Relaxed structures: Ti

Films of Ti with (111) faces were cut to different thicknesses. Each has the bulk's composition, and bare surfaces. The in-plane lattice was held at the bulk's, and all atoms relaxed.

The (111) surface of Ti (Fm-3m), 4.7 Å film, relaxed in PBE (Quantum ESPRESSO):
2
Lattice="2.9077 0 0 -1.4539 2.5181 0 0 0 15.3698" pbc="T T F"
Ti 0 1.679 6.652
Ti 1.454 0.839 8.718

The (111) surface of Ti (Fm-3m), 9.5 Å film, relaxed in PBE (Quantum ESPRESSO):
4
Lattice="2.9077 0 0 -1.4539 2.5181 0 0 0 20.1093" pbc="T T F"
Ti 0 1.679 6.623
Ti 1.454 0.839 8.821
Ti 0 0 11.288
Ti 0 1.679 13.486

The (111) surface of Ti (Fm-3m), 14.2 Å film, relaxed in PBE (Quantum ESPRESSO):
6
Lattice="2.9077 0 0 -1.4539 2.5181 0 0 0 24.8489" pbc="T T F"
Ti 0 1.679 6.616
Ti 1.454 0.839 8.832
Ti 0 0 11.245
Ti 0 1.679 13.604
Ti 1.454 0.839 16.017
Ti 0 0 18.232

The (111) surface of Ti (Fm-3m), 19.0 Å film, relaxed in PBE (Quantum ESPRESSO):
8
Lattice="2.9077 0 0 -1.4539 2.5181 0 0 0 29.5884" pbc="T T F"
Ti 0 1.679 6.614
Ti 1.454 0.839 8.825
Ti 0 0 11.242
Ti 0 1.679 13.613
Ti 1.454 0.839 15.975
Ti 0 0 18.347
Ti 0 1.679 20.763
Ti 1.454 0.839 22.974
